Relaxed structures: Ca3Tl3SeS2Cl3

A uniaxial stress strained Ca3Tl3SeS2Cl3 along [100]. Positive strain is tensile. Indices refer to the conventional cell of the ordered crystal (Cm). On the hexagonal axes of the simpler crystal in which S and Se aren't told apart, [100] is of the type <10-10>. The atoms and the rest of the lattice relaxed, so that the only stress is the imposed one.

Ca3Tl3SeS2Cl3 (Cm), -2% uniaxial strain along [100], relaxed in r2SCAN+rVV10:
{"group": "Cm", "cell": {"a": 6.919, "b": 12.294, "c": 8.18, "beta": 106.32}, "sites": [["Ca", "2a", 0.1839, 0, 0.569], ["Ca", "4b", 0.1912, 0.3315, 0.5691], ["Cl", "2a", 0.2844, 0.5, 0.3711], ["Cl", "4b", 0.2905, 0.1651, 0.3755], ["S", "4b", 0.088, 0.1667, 0.7603], ["Se", "2a", 0.0954, 0.5, 0.7837], ["Tl", "2a", 0.025, 0, 0.0072], ["Tl", "4b", 0.4951, 0.1764, 0.0072]]}

Ca3Tl3SeS2Cl3 (Cm), -2% uniaxial strain along [100], relaxed in rVV10:
{"group": "Cm", "cell": {"a": 7.0, "b": 12.438, "c": 8.157, "beta": 106.59}, "sites": [["Ca", "2a", 0.3174, 0.5, 0.4316], ["Ca", "4b", 0.3087, 0.1689, 0.4315], ["Cl", "2a", 0.2173, 0, 0.6326], ["Cl", "4b", 0.2104, 0.3351, 0.6278], ["S", "4b", 0.4126, 0.3333, 0.2415], ["Se", "2a", 0.405, 0, 0.2174], ["Tl", "2a", 0.4738, 0.5, 0.9873], ["Tl", "4b", 0.0024, 0.324, 0.9873]]}

Ca3Tl3SeS2Cl3 (Cm), -1% uniaxial strain along [100], relaxed in r2SCAN+rVV10:
{"group": "Cm", "cell": {"a": 6.989, "b": 12.258, "c": 8.166, "beta": 106.56}, "sites": [["Ca", "2a", 0.1842, 0, 0.5689], ["Ca", "4b", 0.1917, 0.3315, 0.569], ["Cl", "2a", 0.2858, 0.5, 0.3711], ["Cl", "4b", 0.2922, 0.1651, 0.3758], ["S", "4b", 0.0874, 0.1667, 0.7602], ["Se", "2a", 0.0948, 0.5, 0.7835], ["Tl", "2a", 0.0232, 0, 0.0072], ["Tl", "4b", 0.4939, 0.1764, 0.0072]]}

Ca3Tl3SeS2Cl3 (Cm), -1% uniaxial strain along [100], relaxed in rVV10:
{"group": "Cm", "cell": {"a": 7.072, "b": 12.402, "c": 8.141, "beta": 106.83}, "sites": [["Ca", "2a", 0.1829, 0, 0.5683], ["Ca", "4b", 0.192, 0.3311, 0.5685], ["Cl", "2a", 0.2841, 0.5, 0.3675], ["Cl", "4b", 0.2912, 0.1648, 0.3724], ["S", "4b", 0.0868, 0.1667, 0.7584], ["Se", "2a", 0.0944, 0.5, 0.7824], ["Tl", "2a", 0.0243, 0, 0.0128], ["Tl", "4b", 0.4964, 0.176, 0.0128]]}

Ca3Tl3SeS2Cl3 (Cm), +1% uniaxial strain along [100], relaxed in r2SCAN+rVV10:
{"group": "Cm", "cell": {"a": 7.13, "b": 12.194, "c": 8.133, "beta": 107.03}, "sites": [["Ca", "2a", 0.1846, 0, 0.5688], ["Ca", "4b", 0.1926, 0.3315, 0.569], ["Cl", "2a", 0.2882, 0.5, 0.3712], ["Cl", "4b", 0.295, 0.165, 0.3762], ["S", "4b", 0.0862, 0.1666, 0.7599], ["Se", "2a", 0.0937, 0.5, 0.7831], ["Tl", "2a", 0.02, 0, 0.0074], ["Tl", "4b", 0.4921, 0.1763, 0.0073]]}

Ca3Tl3SeS2Cl3 (Cm), +1% uniaxial strain along [100], relaxed in rVV10:
{"group": "Cm", "cell": {"a": 7.214, "b": 12.335, "c": 8.105, "beta": 107.29}, "sites": [["Ca", "2a", 0.3166, 0.5, 0.4318], ["Ca", "4b", 0.3069, 0.1689, 0.4315], ["Cl", "2a", 0.2135, 0, 0.6325], ["Cl", "4b", 0.2059, 0.3352, 0.6273], ["S", "4b", 0.4143, 0.3334, 0.2419], ["Se", "2a", 0.4068, 0, 0.2181], ["Tl", "2a", 0.4792, 0.5, 0.9871], ["Tl", "4b", 0.0056, 0.3241, 0.987]]}

Ca3Tl3SeS2Cl3 (Cm), +2% uniaxial strain along [100], relaxed in r2SCAN+rVV10:
{"group": "Cm", "cell": {"a": 7.201, "b": 12.166, "c": 8.114, "beta": 107.27}, "sites": [["Ca", "2a", 0.3153, 0.5, 0.4313], ["Ca", "4b", 0.307, 0.1685, 0.431], ["Cl", "2a", 0.2109, 0, 0.6289], ["Cl", "4b", 0.2038, 0.335, 0.6237], ["S", "4b", 0.4143, 0.3334, 0.2402], ["Se", "2a", 0.4068, 0, 0.2171], ["Tl", "2a", 0.4814, 0.5, 0.9925], ["Tl", "4b", 0.0085, 0.3237, 0.9926]]}

Ca3Tl3SeS2Cl3 (Cm), +2% uniaxial strain along [100], relaxed in rVV10:
{"group": "Cm", "cell": {"a": 7.286, "b": 12.306, "c": 8.088, "beta": 107.51}, "sites": [["Ca", "2a", 0.3164, 0.5, 0.4319], ["Ca", "4b", 0.3064, 0.169, 0.4315], ["Cl", "2a", 0.2125, 0, 0.6324], ["Cl", "4b", 0.2047, 0.3352, 0.6271], ["S", "4b", 0.4148, 0.3334, 0.242], ["Se", "2a", 0.4073, 0, 0.2183], ["Tl", "2a", 0.4808, 0.5, 0.9871], ["Tl", "4b", 0.0065, 0.3241, 0.987]]}

Ca3Tl3SeS2Cl3 (Cm), +2% uniaxial strain along [100], other dimensions held, relaxed in r2SCAN+rVV10:
{"group": "Cm", "cell": {"a": 7.201, "b": 12.224, "c": 8.163, "beta": 107.11}, "sites": [["Ca", "2a", 0.1848, 0, 0.5693], ["Ca", "4b", 0.1931, 0.3314, 0.5694], ["Cl", "2a", 0.2897, 0.5, 0.3736], ["Cl", "4b", 0.2964, 0.165, 0.3782], ["S", "4b", 0.0857, 0.1666, 0.7594], ["Se", "2a", 0.0932, 0.5, 0.7824], ["Tl", "2a", 0.0183, 0, 0.0053], ["Tl", "4b", 0.491, 0.1762, 0.0054]]}

Ca3Tl3SeS2Cl3 (Cm), +2% uniaxial strain along [100], other dimensions held, relaxed in rVV10:
{"group": "Cm", "cell": {"a": 7.286, "b": 12.367, "c": 8.139, "beta": 107.38}, "sites": [["Ca", "2a", 0.1836, 0, 0.5686], ["Ca", "4b", 0.1935, 0.3309, 0.569], ["Cl", "2a", 0.2879, 0.5, 0.3699], ["Cl", "4b", 0.2953, 0.1648, 0.3746], ["S", "4b", 0.0853, 0.1666, 0.7576], ["Se", "2a", 0.0928, 0.5, 0.7813], ["Tl", "2a", 0.0193, 0, 0.011], ["Tl", "4b", 0.4933, 0.1759, 0.011]]}
